Relaxed structures: RbCa2Cl5

Shear strain was applied to RbCa2Cl5 between [010] and [100]. The strain is the decrease of the right angle between them, in hundredths of a radian. Indices refer to the conventional cell of the ordered crystal (Immm). Only the atoms relaxed in the strained cells.

RbCa2Cl5 (Immm), relaxed in mBEEF (VASP):
{"group": "Immm", "cell": {"a": 4.308, "b": 7.068, "c": 14.852}, "sites": [["Ca", "4j", 0, 0.5, 0.1836], ["Cl", "2d", 0, 0.5, 0], ["Cl", "8l", 0, 0.2588, 0.3416], ["Rb", "2a", 0, 0, 0]]}

RbCa2Cl5 (Immm), +1.2% shear strain between [010] and [100], relaxed in HSE06 (our DFT code):
{"group": "C2/m", "cell": {"a": 8.175, "b": 14.779, "c": 4.275, "beta": 120.84}, "sites": [["Ca", "4h", 0, 0.3165, 0.5], ["Cl", "2d", 0, 0.5, 0.5], ["Cl", "8j", 0.2415, 0.1589, 0.7443], ["Rb", "2a", 0, 0, 0]]}

RbCa2Cl5 (Immm), +1.2% shear strain between [010] and [100], relaxed in PBEsol (our DFT code):
{"group": "C2/m", "cell": {"a": 8.048, "b": 14.5, "c": 4.197, "beta": 120.74}, "sites": [["Ca", "4h", 0, 0.3155, 0.5], ["Cl", "2d", 0, 0.5, 0.5], ["Cl", "8j", 0.2402, 0.1574, 0.7432], ["Rb", "2a", 0, 0, 0]]}

RbCa2Cl5 (Immm), +1.2% shear strain between [010] and [100], relaxed in r2SCAN (our DFT code):
{"group": "C2/m", "cell": {"a": 8.139, "b": 14.673, "c": 4.23, "beta": 120.62}, "sites": [["Ca", "4h", 0, 0.3161, 0.5], ["Cl", "2d", 0, 0.5, 0.5], ["Cl", "8j", 0.2403, 0.1575, 0.7432], ["Rb", "2a", 0, 0, 0]]}

RbCa2Cl5 (Immm), +1.2% shear strain between [010] and [100], relaxed in mBEEF (VASP):
{"group": "C2/m", "cell": {"a": 8.233, "b": 14.855, "c": 4.307, "beta": 120.86}, "sites": [["Ca", "4h", 0, 0.3163, 0.5], ["Cl", "2d", 0, 0.5, 0.5], ["Cl", "8j", 0.2412, 0.1584, 0.7442], ["Rb", "2a", 0, 0, 0]]}

RbCa2Cl5 (Immm), +1.2% shear strain between [010] and [100], relaxed in LDA (CP2K):
{"group": "C2/m", "cell": {"a": 7.937, "b": 14.253, "c": 4.109, "beta": 120.49}, "sites": [["Ca", "4h", 0, 0.3153, 0.5], ["Cl", "2d", 0, 0.5, 0.5], ["Cl", "8j", 0.2374, 0.1554, 0.7407], ["Rb", "2a", 0, 0, 0]]}

RbCa2Cl5 (Immm), +2.4% shear strain between [010] and [100], relaxed in HSE06 (our DFT code):
{"group": "C2/m", "cell": {"a": 8.131, "b": 14.779, "c": 4.275, "beta": 120.33}, "sites": [["Ca", "4h", 0, 0.3165, 0.5], ["Cl", "2d", 0, 0.5, 0.5], ["Cl", "8j", 0.2415, 0.1589, 0.747], ["Rb", "2a", 0, 0, 0]]}

RbCa2Cl5 (Immm), +2.4% shear strain between [010] and [100], relaxed in PBEsol (our DFT code):
{"group": "C2/m", "cell": {"a": 8.005, "b": 14.5, "c": 4.197, "beta": 120.23}, "sites": [["Ca", "4h", 0, 0.3155, 0.5], ["Cl", "2d", 0, 0.5, 0.5], ["Cl", "8j", 0.2401, 0.1574, 0.7461], ["Rb", "2a", 0, 0, 0]]}

RbCa2Cl5 (Immm), +2.4% shear strain between [010] and [100], relaxed in r2SCAN (our DFT code):
{"group": "C2/m", "cell": {"a": 8.096, "b": 14.673, "c": 4.23, "beta": 120.11}, "sites": [["Ca", "4h", 0, 0.3161, 0.5], ["Cl", "2d", 0, 0.5, 0.5], ["Cl", "8j", 0.2402, 0.1575, 0.7461], ["Rb", "2a", 0, 0, 0]]}

RbCa2Cl5 (Immm), +2.4% shear strain between [010] and [100], relaxed in mBEEF (VASP):
{"group": "C2/m", "cell": {"a": 8.189, "b": 14.855, "c": 4.308, "beta": 120.35}, "sites": [["Ca", "4h", 0, 0.3162, 0.5], ["Cl", "2d", 0, 0.5, 0.5], ["Cl", "8j", 0.2411, 0.1584, 0.7469], ["Rb", "2a", 0, 0, 0]]}

RbCa2Cl5 (Immm), +2.4% shear strain between [010] and [100], relaxed in LDA (CP2K):
{"group": "C2/m", "cell": {"a": 7.895, "b": 14.253, "c": 4.11, "beta": 119.99}, "sites": [["Ca", "4h", 0, 0.3153, 0.5], ["Cl", "2d", 0, 0.5, 0.5], ["Cl", "8j", 0.2374, 0.1554, 0.7439], ["Rb", "2a", 0, 0, 0]]}

RbCa2Cl5 (Immm), +3.6% shear strain between [010] and [100], relaxed in HSE06 (our DFT code):
{"group": "C2/m", "cell": {"a": 8.087, "b": 14.779, "c": 4.275, "beta": 119.83}, "sites": [["Ca", "4h", 0, 0.3165, 0.5], ["Cl", "2d", 0, 0.5, 0.5], ["Cl", "8j", 0.2413, 0.1589, 0.7497], ["Rb", "2a", 0, 0, 0]]}

RbCa2Cl5 (Immm), +3.6% shear strain between [010] and [100], relaxed in PBEsol (our DFT code):
{"group": "C2/m", "cell": {"a": 7.962, "b": 14.5, "c": 4.197, "beta": 119.73}, "sites": [["Ca", "4h", 0, 0.3156, 0.5], ["Cl", "2d", 0, 0.5, 0.5], ["Cl", "8j", 0.24, 0.1574, 0.749], ["Rb", "2a", 0, 0, 0]]}

RbCa2Cl5 (Immm), +3.6% shear strain between [010] and [100], relaxed in r2SCAN (our DFT code):
{"group": "C2/m", "cell": {"a": 8.053, "b": 14.673, "c": 4.23, "beta": 119.61}, "sites": [["Ca", "4h", 0, 0.3161, 0.5], ["Cl", "2d", 0, 0.5, 0.5], ["Cl", "8j", 0.2401, 0.1575, 0.7489], ["Rb", "2a", 0, 0, 0]]}

RbCa2Cl5 (Immm), +3.6% shear strain between [010] and [100], relaxed in mBEEF (VASP):
{"group": "C2/m", "cell": {"a": 8.145, "b": 14.855, "c": 4.308, "beta": 119.85}, "sites": [["Ca", "4h", 0, 0.3162, 0.5], ["Cl", "2d", 0, 0.5, 0.5], ["Cl", "8j", 0.241, 0.1584, 0.7496], ["Rb", "2a", 0, 0, 0]]}

RbCa2Cl5 (Immm), +3.6% shear strain between [010] and [100], relaxed in LDA (CP2K):
{"group": "C2/m", "cell": {"a": 7.852, "b": 14.253, "c": 4.11, "beta": 119.48}, "sites": [["Ca", "4h", 0, 0.3153, 0.5], ["Cl", "2d", 0, 0.5, 0.5], ["Cl", "8j", 0.2372, 0.1554, 0.7471], ["Rb", "2a", 0, 0, 0]]}
